Relaxed structures: WPt5

Films of WPt5 with (100) faces were cut to different thicknesses. Each has the bulk's composition, and bare surfaces. The in-plane lattice was held at the bulk's, and all atoms relaxed.

The (100) surface of WPt5 (Cmmm), 3.9 Å film, relaxed in r2SCAN:
12
Lattice="11.7789 0 0 0 3.982 0 0 0 14.9483" pbc="T T F"
Pt 0 1.991 6.009
Pt 2.141 0 6.324
Pt 9.638 0 6.324
Pt 4.219 1.991 6.798
Pt 7.56 1.991 6.798
W 5.889 0 7.313
W 0 0 7.635
Pt 1.671 1.991 8.15
Pt 10.108 1.991 8.15
Pt 3.749 0 8.624
Pt 8.03 0 8.624
Pt 5.889 1.991 8.939

The (100) surface of WPt5 (Cmmm), 3.9 Å film, relaxed in PBEsol:
12
Lattice="11.7454 0 0 0 3.9535 0 0 0 14.9483" pbc="T T F"
Pt 0 1.977 6.115
Pt 2.112 0 6.353
Pt 9.633 0 6.353
Pt 4.154 1.977 6.772
Pt 7.591 1.977 6.772
W 5.873 0 7.21
W 0 0 7.738
Pt 1.718 1.977 8.177
Pt 10.027 1.977 8.177
Pt 3.76 0 8.595
Pt 7.985 0 8.595
Pt 5.873 1.977 8.833

The (100) surface of WPt5 (Cmmm), 5.8 Å film, relaxed in r2SCAN:
18
Lattice="11.7789 0 0 0 3.982 0 0 0 16.8966" pbc="T T F"
Pt 4.123 1.991 6.438
Pt 7.655 1.991 6.438
W 5.889 0 6.544
Pt 1.932 0 6.618
Pt 9.847 0 6.618
Pt 0 1.991 6.609
W 0 0 8.448
Pt 4.074 0 8.448
Pt 7.705 0 8.448
Pt 2.047 1.991 8.448
Pt 5.889 1.991 8.448
Pt 9.732 1.991 8.448
Pt 1.932 0 10.278
Pt 9.847 0 10.278
Pt 0 1.991 10.288
W 5.889 0 10.353
Pt 4.123 1.991 10.459
Pt 7.655 1.991 10.459

The (100) surface of WPt5 (Cmmm), 5.8 Å film, relaxed in PBEsol:
18
Lattice="11.7454 0 0 0 3.9535 0 0 0 16.8966" pbc="T T F"
W 5.873 0 6.549
Pt 4.076 1.977 6.477
Pt 7.669 1.977 6.477
Pt 1.938 0 6.617
Pt 9.808 0 6.617
Pt 0 1.977 6.612
W 0 0 8.448
Pt 4.049 0 8.448
Pt 7.696 0 8.448
Pt 2.02 1.977 8.448
Pt 5.873 1.977 8.448
Pt 9.725 1.977 8.448
Pt 1.938 0 10.28
W 5.873 0 10.347
Pt 9.808 0 10.28
Pt 0 1.977 10.285
Pt 4.076 1.977 10.419
Pt 7.669 1.977 10.419

The (100) surface of WPt5 (Cmmm), 7.8 Å film, relaxed in r2SCAN:
24
Lattice="11.7789 0 0 0 3.982 0 0 0 18.8449" pbc="T T F"
Pt 0 1.991 6.38
Pt 2.084 0 6.507
Pt 9.695 0 6.507
Pt 4.104 1.991 6.559
Pt 7.675 1.991 6.559
W 5.889 0 6.725
W 0 0 8.034
Pt 1.932 1.991 8.348
Pt 9.847 1.991 8.348
Pt 5.889 1.991 8.518
Pt 4.09 0 8.61
Pt 7.689 0 8.61
Pt 1.8 0 10.235
Pt 9.979 0 10.235
Pt 0 1.991 10.327
Pt 3.958 1.991 10.497
Pt 7.821 1.991 10.497
W 5.889 0 10.81
W 0 0 12.12
Pt 3.805 0 12.337
Pt 7.974 0 12.337
Pt 1.786 1.991 12.286
Pt 9.993 1.991 12.286
Pt 5.889 1.991 12.465

The (100) surface of WPt5 (Cmmm), 7.8 Å film, relaxed in PBEsol:
24
Lattice="11.7454 0 0 0 3.9535 0 0 0 18.8449" pbc="T T F"
Pt 0 1.977 6.427
Pt 2.067 0 6.531
Pt 9.678 0 6.531
Pt 4.068 1.977 6.577
Pt 7.677 1.977 6.577
W 5.873 0 6.713
W 0 0 8.088
Pt 1.93 1.977 8.374
Pt 9.815 1.977 8.374
Pt 5.873 1.977 8.507
Pt 4.058 0 8.582
Pt 7.687 0 8.582
Pt 1.814 0 10.263
Pt 9.931 0 10.263
Pt 0 1.977 10.338
Pt 3.943 1.977 10.471
Pt 7.803 1.977 10.471
W 5.873 0 10.757
W 0 0 12.132
Pt 3.805 0 12.314
Pt 7.94 0 12.314
Pt 1.804 1.977 12.268
Pt 9.941 1.977 12.268
Pt 5.873 1.977 12.418
